Zr2Ta3Al2C3 (R3m)

This crystal was modelled from Zr2Ti3Al2C3 (R3m; itself made from Ti5Al2C3 by substitution) by replacing Ti by Ta.

PBEsol: plane-wave DFT (VASP), gave the structure
PET-OMat-S: machine-learned potential, relaxed for itself

Computing times, on virtual CPUs of a shared server
Method | k-points | One run
PBEsol (VASP) | 11×11×11 | 2.8 min on 4 CPUs
r2SCAN (VASP) | 11×11×11 | 3 min on 16 CPUs
PET-OMat-S | n/a | under 1 s on 1 CPU
One run is the wall time to compute the 10-atom cell from scratch, at fixed geometry with those k-points, plus any analysis of its bands, orbitals and charges, which differs between methods.

The density of states is a broadened average over interpolated bands, and can be 20% or more from the value at the Fermi level itself. The formation energy's elemental references include diamond-cubic C.

The crystal is trigonal (R3m). Its primitive cell in POSCAR format:
Zr2Ta3Al2C3
1.0
-3.1641 0 0
1.5821 -2.7402 0
1.5821 0.9134 16.7147
C Al Ta Zr
3 2 3 2
Direct
0.7162 0.8581 0.5743
0.2798 0.1399 0.4197
0.9969 0.9984 0.9953
0.1946 0.5973 0.7919
0.8121 0.406 0.2181
0.9984 0.4992 0.4977
0.5674 0.7837 0.3511
0.6165 0.3083 0.9248
0.384 0.692 0.076
0.4341 0.2171 0.6512

At 0 K, PET-OMat-S finds no imaginary vibration in a supercell of 40 atoms.

Method | Formation energy (eV/atom) | Volume per atom (Å³) | Bulk modulus (GPa) | Density of states at E_F (states/eV per atom)
PBEsol | −0.680 | 14.49 | n/a | 0.30
PET-OMat-S | −0.660 | 14.90 | 161 | n/a

It has no band gap in PBEsol, and the states at the Fermi level are mainly Ta d and Zr d.